Computed properties of IrPt5GeSi5 (Pm)

IrPt5GeSi5 was built from Ni6GeSi5 (Pm; itself made from NiSi by substitution) by replacing 83.3% of the Ni by Pt in an ordered pattern, then replacing Ni by Co, then replacing Co by Ir.

The geometry is from PBE (420 eV cutoff) under symmetry constraints. Values from the machine-learned potential PET-OMat-S follow a separate relaxation.

Computing times, on virtual CPUs of a shared Intel Xeon (Granite Rapids) server
Method | k-points | One run
PBE | 5×9×4 | 3.7 min on 1 CPU
r2SCAN | 5×9×4 | 8 min on 2 CPUs
PET-OMat-S | n/a | under 1 s on 1 CPU
One run is the wall time to compute the 12-atom cell from scratch, at fixed geometry with those k-points, plus any analysis of its bands, orbitals and charges, which differs between methods.

The density of states is a broadened average over interpolated bands, and can be 20% or more from the value at the Fermi level itself.

data_IrPt5GeSi5
_symmetry_space_group_name_H-M 'Pm'
_symmetry_Int_Tables_number 6
_cell_length_a 6.098
_cell_length_b 3.435
_cell_length_c 8.548
_cell_angle_alpha 90
_cell_angle_beta 91.61
_cell_angle_gamma 90
loop_
_atom_site_label
_atom_site_fract_x
_atom_site_fract_y
_atom_site_fract_z
Si1 0.6241 0.5 0.4546
Si2 0.2211 0 0.393
Si3 0.9351 0.5 0.7676
Si4 0.5594 0 0.7174
Si5 0.2795 0.5 0.1117
Pt1 0.5392 0 0.2303
Pt2 0.9584 0.5 0.2811
Ir1 0.8853 0 0.5623
Pt3 0.2908 0.5 0.6062
Pt4 0.2146 0 0.8884
Pt5 0.607 0.5 0.9323
Ge1 0.8857 0 0.055

Formation energy (eV/atom): PBE gives −0.576, PET-OMat-S gives −0.561
Volume per atom (Å³): PBE gives 14.91, PET-OMat-S gives 15.00
Bulk modulus (GPa): PET-OMat-S gives 175
Density of states within 0.4 eV of E_F (states/eV per atom): PBE gives 0.16

It has no band gap in PBE.

At 0 K, PET-OMat-S finds no imaginary vibration in a supercell of 24 atoms.